MgScIr4 (F-43m)

MgScIr4 was modelled from MgYIr4 (F-43m) by replacing Y by Sc.

How was it computed?
Our DFT code relaxed the cell in PBEsol, with our DFT code's soft PAW datasets, plane waves to 420 eV, Gaussian smearing of 0.1 eV. A copy was also relaxed with the hybrid HSE06 (our DFT code) and the machine-learned potential MACE-MPA-0.

Computing times, on virtual CPUs of a shared AMD EPYC server
Method | k-points | One run
PBEsol (our DFT code) | 9×9×9 | 28 s on 1 CPU
SCAN+rVV10 (VASP) | 9×9×9 | not given
r2SCAN (VASP) | 9×9×9 | not given
HSE06 (our DFT code) | 7×7×7 | 83 s on 4 CPUs
HSE12s (our DFT code) | 7×7×7 | 85 s on 4 CPUs
MACE-MPA-0 | n/a | under 1 s on 1 CPU
One run is the wall time to compute the 6-atom cell from scratch, at fixed geometry with those k-points, plus any analysis of its bands, orbitals and charges, which differs between methods.

HSE06 tends to make a metal's bands too wide and its moments too large, so a GGA is often nearer to measurement. The density of states is a broadened average over interpolated bands, and can be 20% or more from the value at the Fermi level itself.

Where are the atoms?
The crystal is cubic (F-43m). Its primitive cell in JSON:
{"lattice_angstrom": [[0.0, 3.6544, 3.6544], [3.6544, 0.0, 3.6544], [3.6544, 3.6544, 0.0]], "species": ["Mg", "Sc", "Ir", "Ir", "Ir", "Ir"], "fractional": [[0.75, 0.75, 0.75], [0.0, 0.0, 0.0], [0.3751, 0.8746, 0.3751], [0.3751, 0.3751, 0.8746], [0.3751, 0.3751, 0.3751], [0.8746, 0.3751, 0.3751]]}

What does the calculation predict?
Formation energy (eV/atom): PBEsol gives −0.454, HSE06 gives −0.543, MACE-MPA-0 gives −0.484
Volume per atom (Å³): PBEsol gives 16.27, HSE06 gives 16.31, MACE-MPA-0 gives 16.46
Bulk modulus (GPa): PBEsol gives 226, MACE-MPA-0 gives 201
Density of states at E_F (states/eV per atom): PBEsol gives 0.90, HSE06 gives 0.68
Shear modulus (GPa): PBEsol gives 90, MACE-MPA-0 gives 67
Debye temperature from elasticity (K): PBEsol gives 331, MACE-MPA-0 gives 287

It has no band gap in PBEsol, and the states at the Fermi level are mainly Ir d. It has none in HSE06 or HSE12s either.

What is known of its stability?
At 0 K, PBEsol finds it unstable, with imaginary vibration at the zone centre (down to 34i cm⁻¹).